Cs2GdAu7 (Cmcm)

The starting structure is that of K2SrIn7 (Cmcm), with Sr replaced by Gd, K replaced by Cs, and In replaced by Au.

Method
VASP relaxed the atoms and the lattice in PBE+U, with PBE PAW potentials (Cs_sv, Gd, Au), a 520 eV cutoff, Gaussian smearing of 0.1 eV, U = 6 eV on Gd f and 6×6×1 k-points along the computed cell's own vectors. The spins are collinear and spin–orbit coupling is left out, so no moment has an orbital part. An atom's moment is the part within a sphere round it, so the atoms' moments needn't add up to the cell's. In a test, a search of spin orders like the one below ended with antiparallel spins for three in four known antiferromagnets, and with parallel ones for seven in eight ferromagnets.

Computing times, on virtual CPUs of a shared server
Method | k-points | Work | Runs | Total CPU time
PBE+U (VASP) | 6×6×1 | 1 cell of 20 atoms, relaxed | 12 | 29 h
A total includes any relaxation, mostly from another method's geometry, and further runs for band edges, spin states, other properties or references, whose cells and meshes can differ.

A machine-learned potential finds that the relaxed structure, once disturbed, distorts and gains about 28 meV per atom or more. The PBE+U formation energy is against the pure elements, each relaxed by the same method, and has no fitted corrections. In a test on known compounds, such values lay typically 0.05 eV per atom from measured enthalpies, and over 0.18 in one case of ten. It doesn't show whether the crystal is stable against other compounds.

Structure
The crystal is orthorhombic, Cmcm (No. 63), with a = 4.788 Å, b = 11.471 Å, c = 20.734 Å. These and the sites are of the conventional cell, and the computed one has 20 atoms.

Element | Site | Position | Spin moment in PBE+U (μB)
Cs | 8f | 0, 0.1400, 0.5523 | 0.00
Gd | 4c | 0, 0.6544, 1/4 | 6.90
Au | 8f | 0, 0.1413, 0.1571 | −0.01
Au | 8f | 0, 0.5709, 0.1025 | 0.00
Au | 4c | 0, 0.0482, 3/4 | −0.01
Au | 8f | 0, 0.3731, 0.1843 | 0.00

Results
Net spin moment of the 20-atom cell: PBE+U gives 14.32 μB
Formation energy: PBE+U gives −0.297 eV/atom
Volume: PBE+U gives 28.47 Å³ per atom

In PBE+U the state given has parallel spins, and no gap or one of under 0.1 eV. Its spins started with sizes of 7 μB on Gd. The crystal was first relaxed from a start with parallel spins, and one other pattern of signs was then tried at that geometry. The first state is the one given. The other had antiparallel spins that cancel, and lay 1 meV per atom of Gd above it. So small a difference leaves the true order open. The relaxation kept the symmetry of the atoms and their starting spins. Any distortions of under 0.02 Å were then averaged out.